Relaxed structures: NbS2Cl2

Sheets with different numbers of (001) layers were taken from layered NbS2Cl2, stacked as in the bulk. Each sheet stands free in vacuum, and its atoms and in-plane lattice relaxed.

NbS2Cl2 (C2/m), relaxed in optB88-vdW (SIESTA):
{"group": "C2/m", "cell": {"a": 6.283, "b": 11.18, "c": 6.668, "beta": 111.6}, "sites": [["Cl", "8j", 0.2201, 0.2076, 0.7657], ["Nb", "4g", 0, 0.1295, 0], ["S", "4i", 0.1499, 0.5, 0.8582], ["S", "4i", 0.1547, 0, 0.3321]]}

A sheet of NbS2Cl2 (C2/m), 1 layer, relaxed in optB88-vdW (SIESTA):
10
Lattice="6.3986 -0.0066 0 -3.0675 5.4698 0 0 0 17.056" pbc="T T F"
S -0.072 0.128 6.468
Cl 2.277 2.628 7.074
Cl -0.099 4.891 7.074
S -0.903 1.611 7.642
Nb 1.26 0.707 8.528
Nb 2.071 4.757 8.528
S -2.164 3.859 9.414
Cl 3.43 0.573 9.982
Cl 1.054 2.835 9.982
S -2.996 5.342 10.588

A sheet of NbS2Cl2 (C2/m), 2 layers, relaxed in optB88-vdW (SIESTA):
20
Lattice="6.4054 -0.0059 0 -3.0701 5.4744 0 0 0 23.2201" pbc="T T F"
S -0.064 0.114 6.451
Cl 2.287 2.615 7.054
Cl -0.089 4.881 7.054
S -0.895 1.595 7.629
Nb 1.271 0.69 8.509
Nb 2.084 4.744 8.509
S -2.155 3.842 9.391
Cl 3.435 0.549 9.962
Cl 1.075 2.824 9.962
S -2.984 5.321 10.569
S -1.25 2.228 12.651
Cl 1.807 1.519 13.258
Cl 1.097 4.719 13.258
S -2.079 3.707 13.829
Nb 3.971 1.379 14.711
Nb 0.088 2.799 14.711
S -0.269 0.479 15.592
Cl 2.261 2.662 16.166
Cl -0.115 4.928 16.166
S -1.099 1.96 16.77
